Relaxed structures: In3P2As

In In3P2As, one P atom in 12 (site 1 of 3) was replaced by Si or S. All runs used one cell of 36 atoms, in which the atoms and the lattice relaxed.

In3P2As (P1), relaxed in r2SCAN:
36
Lattice="4.0053 -2.9869 8.0084 -2.6722 5.9705 8.0081 -6.6787 -8.9583 0.0025" pbc="T T T"
In -4.724 -5.984 0.693
As -2.67 -4.482 1.352
In -0.635 -0.028 2.021
P -5.349 -7.467 2.688
In -3.341 -2.946 3.374
P -1.336 -1.49 4.005
In -6.01 -5.932 4.638
In 0.668 -2.946 4.636
P -4.003 -10.454 5.324
P -4.002 -4.482 5.323
In -2.038 -6.001 5.989
In -2.038 -0.029 5.988
As -0.003 -4.483 6.658
As -6.681 -1.497 6.659
As -0.003 1.489 6.657
In -4.627 -8.971 7.32
In -4.627 -2.999 7.319
P -2.673 -7.464 8.01
P -2.673 -1.492 8.009
P -2.672 4.48 8.008
In -0.718 -2.999 8.7
In -0.718 2.973 8.699
As -5.343 -4.483 9.361
As 1.336 -1.497 9.36
In -3.308 -6.002 10.031
In -3.308 -0.03 10.03
P -1.344 -4.482 10.696
P -1.343 1.49 10.695
In -6.014 -2.947 11.383
In 0.664 0.039 11.382
P -4.009 -7.463 12.015
P -4.009 -1.491 12.014
In -2.004 -2.948 12.645
P 0.004 -1.497 13.331
In -4.71 -6.002 13.998
In -0.621 -0.014 15.326

In3P2As (P1), relaxed in PBEsol:
36
Lattice="3.987 -2.9739 7.9698 -2.6603 5.9436 7.9694 -6.6489 -8.9188 0.0031" pbc="T T T"
In -4.706 -5.958 0.691
As -2.659 -4.463 1.347
In -0.631 -0.029 2.012
P -5.326 -7.435 2.677
In -3.327 -2.931 3.36
P -1.331 -1.483 3.985
In -5.983 -5.904 4.614
In 0.665 -2.931 4.612
P -3.984 -10.408 5.298
P -3.984 -4.463 5.297
In -2.03 -5.976 5.96
In -2.03 -0.03 5.959
As -0.003 -4.464 6.626
As -6.65 -1.492 6.626
As -0.002 1.482 6.625
In -4.604 -8.932 7.284
In -4.604 -2.987 7.283
P -2.662 -7.431 7.972
P -2.661 -1.485 7.971
P -2.66 4.46 7.97
In -0.718 -2.987 8.66
In -0.718 2.959 8.658
As -5.32 -4.464 9.317
As 1.328 -1.491 9.315
In -3.293 -5.977 9.983
In -3.292 -0.031 9.982
P -1.339 -4.463 10.646
P -1.338 1.482 10.645
In -5.987 -2.933 11.33
In 0.661 0.041 11.328
P -3.992 -7.43 11.957
P -3.991 -1.485 11.956
In -1.996 -2.933 12.583
P 0.004 -1.491 13.266
In -4.691 -5.977 13.931
In -0.616 -0.015 15.252

In3P2As (P1), relaxed in r2SCAN+D4:
36
Lattice="3.9922 -2.977 7.9819 -2.6634 5.9507 7.9816 -6.6568 -8.9286 0.0025" pbc="T T T"
In -4.709 -5.964 0.691
As -2.661 -4.467 1.348
In -0.633 -0.028 2.014
P -5.332 -7.443 2.68
In -3.33 -2.936 3.363
P -1.332 -1.485 3.991
In -5.99 -5.913 4.622
In 0.666 -2.936 4.621
P -3.989 -10.419 5.307
P -3.989 -4.467 5.306
In -2.031 -5.981 5.97
In -2.031 -0.029 5.969
As -0.003 -4.468 6.636
As -6.659 -1.492 6.637
As -0.003 1.484 6.635
In -4.612 -8.941 7.296
In -4.612 -2.989 7.295
P -2.664 -7.439 7.984
P -2.664 -1.487 7.983
P -2.663 4.465 7.982
In -0.716 -2.989 8.671
In -0.716 2.963 8.671
As -5.325 -4.469 9.331
As 1.331 -1.492 9.329
In -3.297 -5.982 9.997
In -3.296 -0.03 9.996
P -1.339 -4.468 10.661
P -1.339 1.484 10.66
In -5.994 -2.938 11.346
In 0.662 0.039 11.344
P -3.996 -7.438 11.975
P -3.996 -1.486 11.974
In -1.998 -2.938 12.603
P 0.004 -1.492 13.287
In -4.695 -5.983 13.952
In -0.619 -0.014 15.276

In3P2As (started in P1), relaxed in HSE06:
{"group": "C2", "cell": {"a": 13.348, "b": 5.969, "c": 8.443, "beta": 108.44}, "sites": [["As", "4c", 0.1661, 0.2496, 0.3313], ["In", "4c", 0.003, 0.9951, 0.7523], ["In", "4c", 0.1635, 0.498, 0.5863], ["In", "4c", 0.1659, 0.5068, 0.0787], ["P", "2a", 0, 0.7508, 0], ["P", "2b", 0, 0.7504, 0.5], ["P", "4c", 0.1667, 0.2498, 0.8354]]}

Si substituting for P (site 1 of 3) in In3P2As (P1), 1 in 12, relaxed in r2SCAN:
36
Lattice="4.0135 -2.9852 8.0348 -2.6588 5.9614 8.023 -6.6994 -8.9668 0.001" pbc="T T T"
In -4.728 -5.989 0.686
As -2.675 -4.485 1.362
In -0.61 -0.035 2.006
P -5.351 -7.48 2.682
In -3.334 -2.958 3.403
P -1.33 -1.479 3.988
In -6.017 -5.943 4.628
In 0.662 -2.936 4.669
P -4.028 -10.449 5.345
P -4.016 -4.506 5.332
In -2.046 -6.001 6.033
In -2.042 -0.047 6.006
As 0.004 1.496 6.649
As 0.002 -4.487 6.692
As -6.702 -1.527 6.663
In -4.646 -8.966 7.345
In -4.62 -3.007 7.338
P -2.681 -7.47 8.049
Si -2.675 -1.497 8.02
P -2.662 4.463 8.003
In -0.715 2.949 8.717
In -0.722 -2.992 8.751
As -5.367 -4.509 9.376
As 1.364 -1.506 9.385
In -3.312 -5.995 10.064
In -3.287 -0.063 10.064
P -1.327 -4.502 10.739
P -1.35 1.499 10.734
In -6.002 -2.965 11.408
In 0.668 0.049 11.392
P -4.016 -7.474 12.04
P -4.01 -1.496 12.068
In -1.997 -2.957 12.688
P 0.017 -1.491 13.336
In -4.727 -6.014 14.021
In -0.601 -0.042 15.36

Si substituting for P (site 1 of 3) in In3P2As (P1), 1 in 12, relaxed in PBEsol:
36
Lattice="3.9947 -2.9713 7.9967 -2.6458 5.9327 7.9844 -6.6702 -8.9261 0.0017" pbc="T T T"
In -4.708 -5.963 0.685
As -2.662 -4.465 1.357
In -0.605 -0.036 1.996
P -5.327 -7.448 2.671
In -3.32 -2.944 3.389
P -1.324 -1.471 3.968
In -5.989 -5.915 4.604
In 0.658 -2.92 4.648
P -4.011 -10.401 5.319
P -3.997 -4.487 5.307
In -2.038 -5.976 6.007
In -2.033 -0.047 5.973
As -6.669 -1.523 6.631
As 0.004 1.488 6.616
As 0.002 -4.466 6.663
In -4.624 -8.925 7.311
In -4.597 -2.998 7.302
P -2.67 -7.436 8.013
Si -2.664 -1.489 7.981
P -2.649 4.442 7.963
In -0.722 -2.981 8.712
In -0.716 2.933 8.677
As -5.345 -4.49 9.331
As 1.355 -1.501 9.341
In -3.297 -5.968 10.018
In -3.271 -0.064 10.02
P -1.322 -4.482 10.69
P -1.347 1.491 10.685
In 0.664 0.051 11.338
In -5.974 -2.951 11.355
P -3.999 -7.441 11.982
P -3.992 -1.49 12.012
In -1.988 -2.942 12.628
P 0.018 -1.486 13.269
In -4.708 -5.988 13.953
In -0.595 -0.045 15.285

Si substituting for P (site 1 of 3) in In3P2As (P1), 1 in 12, relaxed in r2SCAN+D4:
36
Lattice="4.0002 -2.9752 8.0085 -2.6495 5.9409 7.9963 -6.6775 -8.9368 0.001" pbc="T T T"
In -4.712 -5.97 0.684
As -2.666 -4.47 1.358
In -0.607 -0.035 1.999
P -5.333 -7.456 2.673
In -3.323 -2.949 3.392
P -1.325 -1.474 3.974
In -5.997 -5.923 4.612
In 0.66 -2.925 4.655
P -4.015 -10.414 5.327
P -4.003 -4.492 5.315
In -2.039 -5.981 6.014
In -2.035 -0.047 5.986
As -6.679 -1.523 6.64
As 0.005 1.491 6.627
As 0.002 -4.472 6.671
In -4.631 -8.936 7.321
In -4.605 -2.998 7.314
P -2.672 -7.445 8.023
Si -2.666 -1.492 7.993
P -2.653 4.448 7.976
In -0.72 -2.982 8.722
In -0.714 2.938 8.688
As -5.35 -4.495 9.345
As 1.359 -1.501 9.354
In -3.301 -5.975 10.031
In -3.275 -0.063 10.031
P -1.322 -4.487 10.704
P -1.346 1.494 10.7
In -5.982 -2.955 11.37
In 0.666 0.049 11.354
P -4.002 -7.449 11.999
P -3.996 -1.491 12.029
In -1.99 -2.947 12.647
P 0.017 -1.486 13.291
In -4.712 -5.995 13.974
In -0.598 -0.043 15.31

Si substituting for P (site 1 of 3) in In3P2As (P1), 1 in 12, relaxed in HSE06:
36
Lattice="4.0094 -2.9934 8.0343 -2.6697 5.9746 8.0281 -6.6731 -8.9634 0.0015" pbc="T T T"
In -4.712 -5.987 0.69
As -2.664 -4.478 1.366
In -0.615 -0.036 2.007
P -5.332 -7.476 2.686
In -3.33 -2.953 3.403
P -1.324 -1.478 3.993
In -6.003 -5.942 4.631
In 0.665 -2.939 4.667
P -3.999 -10.449 5.346
P -4.001 -4.503 5.337
In -2.035 -6.007 6.032
In -2.05 -0.04 5.998
As 0.013 -4.492 6.691
As -6.687 -1.505 6.669
As 0.001 1.498 6.659
In -4.625 -8.971 7.347
In -4.616 -3.007 7.332
Si -2.666 -1.486 8.028
P -2.668 4.478 8.01
P -2.665 -7.471 8.052
In -0.724 -3.006 8.748
In -0.726 2.959 8.719
As -5.346 -4.496 9.383
As 1.357 -1.507 9.389
In -3.299 -5.999 10.067
In -3.293 -0.047 10.067
P -1.322 -4.5 10.747
P -1.351 1.512 10.739
In -5.995 -2.952 11.414
In 0.658 0.051 11.393
P -3.999 -7.47 12.045
P -4.006 -1.483 12.072
In -1.998 -2.949 12.685
P 0.015 -1.486 13.339
In -4.714 -6.01 14.025
In -0.607 -0.039 15.361

S substituting for P (site 1 of 3) in In3P2As (P1), 1 in 12, relaxed in r2SCAN:
36
Lattice="4.0207 -3.0002 8.0456 -2.675 5.9914 8.0395 -6.696 -8.9919 0.0007" pbc="T T T"
In -4.745 -6.017 0.706
As -2.684 -4.498 1.339
In -0.644 -0.026 2.031
P -5.371 -7.497 2.706
In -3.355 -2.963 3.378
P -1.344 -1.509 4.018
In -6.028 -5.961 4.661
In 0.684 -2.948 4.653
P -3.999 -10.495 5.341
P -3.996 -4.509 5.334
In -2.018 0.024 5.944
In -2.041 -6.044 6.018
As -0.01 -4.5 6.668
As -6.688 -1.489 6.684
As 0.009 1.494 6.706
In -4.628 -9.017 7.342
In -4.692 -3.063 7.322
P -2.674 -7.508 8.042
S -2.674 -1.497 8.042
P -2.675 4.51 8.042
In -0.72 3.004 8.734
In -0.656 -3.061 8.758
As -5.339 -4.502 9.412
As 1.337 -1.489 9.406
In -3.314 -6.052 10.068
In -3.327 0.026 10.141
P -1.357 -4.512 10.741
P -1.321 1.502 10.736
In -6.036 -2.956 11.428
In 0.678 0.039 11.446
P -4.009 -7.496 12.072
P -4.01 -1.514 12.06
In -1.997 -2.965 12.693
P -0.005 -1.498 13.4
In -4.708 -6.027 14.056
In -0.611 0.006 15.396

S substituting for P (site 1 of 3) in In3P2As (P1), 1 in 12, relaxed in PBEsol:
36
Lattice="4.0018 -2.9861 8.0063 -2.6628 5.9659 8.0014 -6.6658 -8.9529 0.0001" pbc="T T T"
In -4.728 -5.993 0.704
As -2.674 -4.479 1.33
In -0.644 -0.026 2.024
P -5.351 -7.465 2.695
In -3.339 -2.948 3.361
P -1.338 -1.503 3.999
In -6.001 -5.933 4.638
In 0.681 -2.933 4.627
P -3.98 -10.451 5.313
P -3.978 -4.49 5.305
In -2.011 0.022 5.919
In -2.033 -6.019 5.985
As -0.011 -4.48 6.632
As -6.657 -1.482 6.652
As 0.011 1.488 6.676
In -4.603 -8.98 7.303
In -4.665 -3.048 7.286
P -2.662 -7.474 8
S -2.663 -1.489 8.003
P -2.663 4.493 8.006
In -0.659 -3.046 8.715
In -0.718 2.993 8.694
As -5.314 -4.482 9.369
As 1.329 -1.48 9.361
In -3.298 -6.027 10.019
In -3.31 0.025 10.089
P -1.353 -4.493 10.69
P -1.313 1.496 10.684
In -6.01 -2.939 11.374
In 0.675 0.041 11.395
P -3.991 -7.462 12.014
P -3.992 -1.507 12
In -1.988 -2.949 12.629
P -0.007 -1.49 13.337
In -4.686 -6 13.988
In -0.607 0.01 15.322

S substituting for P (site 1 of 3) in In3P2As (P1), 1 in 12, relaxed in r2SCAN+D4:
36
Lattice="4.0082 -2.9986 8.021 -2.6684 5.9653 8.0073 -6.6691 -8.9584 0.0084" pbc="T T T"
In -4.728 -5.996 0.71
As -2.672 -4.483 1.337
In -0.644 -0.027 2.025
P -5.349 -7.471 2.703
In -3.343 -2.955 3.369
P -1.339 -1.507 4.006
In 0.681 -2.942 4.64
In -6.005 -5.942 4.652
P -3.979 -10.463 5.331
P -3.978 -4.497 5.319
In -2.013 0.019 5.926
In -2.033 -6.029 6.003
As -0.008 -4.49 6.648
As -6.663 -1.487 6.663
As 0.009 1.483 6.683
In -4.609 -8.992 7.325
In -4.673 -3.056 7.301
P -2.659 -7.488 8.02
S -2.66 -1.497 8.014
P -2.666 4.49 8.011
In -0.655 -3.058 8.731
In -0.719 2.988 8.703
As -5.317 -4.491 9.384
As 1.333 -1.492 9.375
In -3.301 -6.039 10.04
In -3.316 0.018 10.105
P -1.349 -4.505 10.708
P -1.315 1.488 10.696
In -6.016 -2.953 11.393
In 0.674 0.029 11.409
P -3.991 -7.479 12.038
P -3.995 -1.517 12.019
In -1.99 -2.965 12.653
P -0.003 -1.505 13.355
In -4.689 -6.016 14.015
In -0.61 -0.006 15.345

S substituting for P (site 1 of 3) in In3P2As (P1), 1 in 12, relaxed in HSE06:
36
Lattice="4.0127 -3.0061 8.056 -2.6768 5.983 8.046 -6.6835 -8.9846 0.0104" pbc="T T T"
In -4.736 -6.011 0.715
As -2.674 -4.495 1.347
In -0.639 -0.033 2.026
P -5.358 -7.492 2.713
In -3.35 -2.966 3.391
P -1.337 -1.51 4.016
In -6.017 -5.962 4.671
In 0.683 -2.95 4.662
P -3.991 -4.508 5.349
P -3.991 -10.486 5.361
In -2.044 -6.046 6.04
In -2.026 0.009 5.95
As -0.012 -4.498 6.681
As -6.683 -1.49 6.697
As 0.003 1.488 6.707
In -4.683 -3.064 7.338
In -4.621 -9.013 7.363
P -2.675 4.498 8.04
P -2.67 -7.504 8.068
S -2.671 -1.502 8.052
In -0.726 2.991 8.742
In -0.665 -3.065 8.775
As -5.335 -4.502 9.429
As 1.337 -1.496 9.415
In -3.311 -6.052 10.093
In -3.323 0.009 10.155
P -1.326 1.498 10.746
P -1.354 -4.513 10.762
In -6.032 -2.962 11.451
In 0.667 0.031 11.455
P -4.006 -7.5 12.094
P -4.013 -1.515 12.085
In -2.002 -2.971 12.713
P -0.009 -1.504 13.409
In -4.709 -6.035 14.078
In -0.619 -0.011 15.411
